Relaxed structures: Ge4SSe3

The amount of Al in Ge4SSe3 was varied, by putting it in place of one Ge atom (site 1 of 4) in cells of 32, 16 and 8 atoms. In each cell the atoms and the lattice relaxed.

Ge4SSe3 (Pm), relaxed in rev-vdW-DF2 (VASP):
{"group": "Pm", "cell": {"a": 4.371, "b": 3.843, "c": 10.931, "beta": 90.32}, "sites": [["Ge", "1a", 0.6071, 0, 0.62], ["Ge", "1a", 0.8993, 0, 0.1322], ["Ge", "1b", 0.1132, 0.5, 0.8753], ["Ge", "1b", 0.3648, 0.5, 0.379], ["S", "1a", 0.003, 0, 0.3512], ["Se", "1a", 0.5087, 0, 0.8528], ["Se", "1b", 0.0032, 0.5, 0.6414], ["Se", "1b", 0.5006, 0.5, 0.148]]}

Al substituting for Ge (site 1 of 4) in Ge4SSe3 (Pm), 6.25% Al, relaxed in rev-vdW-DF2 (VASP):
32
Lattice="8.6306 0.0036 0.0212 4.3122 -7.6474 0.0142 4.2913 0.0072 -10.9452" pbc="T T T"
Ge 13.551 -5.737 -9.678
Ge 13.447 -1.95 -9.598
Ge 9.131 -1.857 -9.61
Se 10.643 -7.56 -9.393
Se 6.745 -3.915 -9.382
Se 10.667 -3.888 -9.381
Se 15.346 -7.591 -9.341
Al 8.906 -5.709 -9.242
Se 12.986 -5.73 -7.104
Se 4.348 -1.961 -7.055
Se 8.648 -1.853 -7.047
Ge 11.206 -7.61 -6.84
Se 8.624 -5.735 -6.788
Ge 6.905 -3.784 -6.771
Ge 11.22 -3.839 -6.832
Ge 11.226 -0.031 -6.747
Ge 5.876 -5.733 -4.141
Ge 10.19 -5.73 -4.123
Ge 5.876 -1.908 -4.13
Ge 10.188 -1.904 -4.122
S 4.286 -3.825 -3.853
S 12.913 -7.633 -3.823
S 8.601 -3.806 -3.828
S 4.288 -0.007 -3.84
Se 6.429 -5.729 -1.616
Se 10.755 -5.729 -1.578
Se 2.13 -1.914 -1.606
Se 6.445 -1.898 -1.591
Ge 8.182 -7.64 -1.424
Ge 12.528 -7.63 -1.41
Ge 3.9 -3.828 -1.441
Ge 8.185 -3.821 -1.424

Al substituting for Ge (site 1 of 4) in Ge4SSe3 (Pm), 12.5% Al, spin-polarized, relaxed in rev-vdW-DF2 (VASP):
16
Lattice="-4.3404 3.8346 -0.0078 4.3404 3.8346 0.0078 -0.0188 -3.8346 -10.8349" pbc="T T T"
Al 0.616 -1.917 -9.46
Ge 0.435 1.917 -9.528
Se -2.15 -0.02 -9.274
Se 2.19 0.02 -9.267
Se -0.008 -1.917 -7.013
Se 0.005 1.917 -6.973
Ge -1.729 -0.002 -6.706
Ge 2.612 0.002 -6.698
Ge -2.772 1.917 -4.123
Ge 1.582 1.917 -4.087
S -0.012 0.006 -3.806
S -0.012 3.829 -3.806
Se -2.193 1.917 -1.601
Se 2.146 1.917 -1.555
Ge -0.43 0.027 -1.39
Ge -0.43 3.807 -1.39
